Relaxed structures: ZrGa3

The outermost plane of Ga on both faces of a (100) film of ZrGa3 was replaced by Al, Si or Cd. The film has 20 atoms in its cell. They relaxed, at the in-plane lattice that an earlier step gave it.

A (100) film of ZrGa3, about 10 Å thick, relaxed in PBEsol (GPAW):
20
Lattice="9.036 0 0 0 3.8682 0 0 0 20.7365" pbc="T T F"
Ga 0 1.934 6.393
Ga 2.35 0 6.506
Ga 6.686 0 6.506
Zr 4.518 1.934 6.499
Zr 0 0 8.431
Ga 4.518 0 8.428
Ga 2.239 1.934 8.375
Ga 6.797 1.934 8.375
Ga 2.249 0 10.368
Ga 6.787 0 10.368
Ga 0 1.934 10.368
Zr 4.518 1.934 10.368
Zr 0 0 12.306
Ga 4.518 0 12.308
Ga 2.239 1.934 12.361
Ga 6.797 1.934 12.361
Ga 2.35 0 14.23
Ga 6.686 0 14.23
Zr 4.518 1.934 14.237
Ga 0 1.934 14.344

A (100) film of ZrGa3, about 10 Å thick, relaxed in LDA (CP2K):
20
Lattice="9.036 0 0 0 3.8682 0 0 0 20.7365" pbc="T T F"
Ga 0 1.934 6.457
Ga 2.371 0 6.61
Ga 6.665 0 6.61
Zr 4.518 1.934 6.59
Ga 2.221 1.934 8.403
Ga 6.815 1.934 8.403
Zr 0 0 8.458
Ga 4.518 0 8.474
Ga 2.252 0 10.368
Ga 6.784 0 10.368
Ga 0 1.934 10.368
Zr 4.518 1.934 10.368
Zr 0 0 12.278
Ga 4.518 0 12.263
Ga 2.221 1.934 12.333
Ga 6.815 1.934 12.333
Ga 2.371 0 14.127
Ga 6.665 0 14.127
Zr 4.518 1.934 14.147
Ga 0 1.934 14.28

A (100) film of ZrGa3, about 10 Å thick, with Al for the outermost Ga, relaxed in PBEsol (GPAW):
20
Lattice="9.036 0 0 0 3.8682 0 0 0 20.9519" pbc="T T F"
Al 0 1.934 6.525
Al 2.265 0 6.577
Al 6.771 0 6.577
Zr 4.518 1.934 6.578
Ga 4.518 0 8.5
Ga 2.233 1.934 8.462
Ga 6.803 1.934 8.462
Zr 0 0 8.576
Ga 2.263 0 10.476
Ga 6.773 0 10.476
Ga 0 1.934 10.476
Zr 4.518 1.934 10.476
Zr 0 0 12.375
Ga 4.518 0 12.452
Ga 2.233 1.934 12.49
Ga 6.803 1.934 12.49
Al 2.265 0 14.375
Al 6.771 0 14.375
Al 0 1.934 14.427
Zr 4.518 1.934 14.374

A (100) film of ZrGa3, about 10 Å thick, with Al for the outermost Ga, relaxed in LDA (CP2K):
20
Lattice="9.036 0 0 0 3.8682 0 0 0 20.9519" pbc="T T F"
Al 0 1.934 6.608
Al 2.287 0 6.683
Al 6.749 0 6.683
Zr 4.518 1.934 6.671
Ga 4.518 0 8.545
Ga 2.217 1.934 8.487
Ga 6.819 1.934 8.487
Zr 0 0 8.609
Ga 2.268 0 10.476
Ga 6.768 0 10.476
Ga 0 1.934 10.476
Zr 4.518 1.934 10.476
Zr 0 0 12.343
Ga 4.518 0 12.407
Ga 2.217 1.934 12.465
Ga 6.819 1.934 12.465
Al 2.287 0 14.269
Al 6.749 0 14.269
Al 0 1.934 14.344
Zr 4.518 1.934 14.281

A (100) film of ZrGa3, about 10 Å thick, with Si for the outermost Ga, relaxed in PBEsol (GPAW):
20
Lattice="9.036 0 0 0 3.8682 0 0 0 20.9519" pbc="T T F"
Si 0 1.934 6.578
Si 2.342 0 6.729
Si 6.694 0 6.729
Zr 4.518 1.934 6.688
Zr 0 0 8.459
Ga 2.237 1.934 8.486
Ga 6.799 1.934 8.486
Ga 4.518 0 8.572
Ga 2.276 0 10.476
Ga 6.76 0 10.476
Ga 0 1.934 10.476
Zr 4.518 1.934 10.476
Ga 4.518 0 12.38
Zr 0 0 12.492
Ga 2.237 1.934 12.466
Ga 6.799 1.934 12.466
Si 2.342 0 14.223
Si 6.694 0 14.223
Zr 4.518 1.934 14.264
Si 0 1.934 14.374

A (100) film of ZrGa3, about 10 Å thick, with Si for the outermost Ga, relaxed in LDA (CP2K):
20
Lattice="9.036 0 0 0 3.8682 0 0 0 20.9519" pbc="T T F"
Si 0 1.934 6.626
Si 2.368 0 6.798
Si 6.668 0 6.798
Zr 4.518 1.934 6.758
Zr 0 0 8.486
Ga 2.225 1.934 8.509
Ga 6.811 1.934 8.509
Ga 4.518 0 8.607
Ga 2.283 0 10.476
Ga 6.753 0 10.476
Ga 0 1.934 10.476
Zr 4.518 1.934 10.476
Ga 4.518 0 12.345
Ga 2.225 1.934 12.443
Ga 6.811 1.934 12.443
Zr 0 0 12.466
Si 2.368 0 14.154
Si 6.668 0 14.154
Zr 4.518 1.934 14.194
Si 0 1.934 14.326

A (100) film of ZrGa3, about 10 Å thick, with Cd for the outermost Ga, relaxed in PBEsol (GPAW):
20
Lattice="9.036 0 0 0 3.8682 0 0 0 20.9519" pbc="T T F"
Cd 2.254 0 6.236
Cd 6.782 0 6.236
Cd 0 1.934 6.238
Zr 4.518 1.934 6.611
Ga 4.518 0 8.509
Zr 0 0 8.565
Ga 2.265 1.934 8.561
Ga 6.771 1.934 8.561
Ga 2.236 0 10.476
Ga 6.8 0 10.476
Ga 0 1.934 10.476
Zr 4.518 1.934 10.476
Zr 0 0 12.387
Ga 4.518 0 12.443
Ga 2.265 1.934 12.391
Ga 6.771 1.934 12.391
Zr 4.518 1.934 14.341
Cd 2.254 0 14.716
Cd 6.782 0 14.716
Cd 0 1.934 14.713

A (100) film of ZrGa3, about 10 Å thick, with Cd for the outermost Ga, relaxed in LDA (CP2K):
20
Lattice="9.036 0 0 0 3.8682 0 0 0 20.9519" pbc="T T F"
Cd 2.26 0 6.286
Cd 6.776 0 6.286
Cd 0 1.934 6.291
Zr 4.518 1.934 6.684
Ga 4.518 0 8.545
Zr 0 0 8.596
Ga 2.264 1.934 8.617
Ga 6.772 1.934 8.617
Ga 2.238 0 10.476
Ga 6.798 0 10.476
Ga 0 1.934 10.476
Zr 4.518 1.934 10.476
Ga 2.264 1.934 12.335
Ga 6.772 1.934 12.335
Zr 0 0 12.356
Ga 4.518 0 12.407
Zr 4.518 1.934 14.268
Cd 2.26 0 14.666
Cd 6.776 0 14.666
Cd 0 1.934 14.661
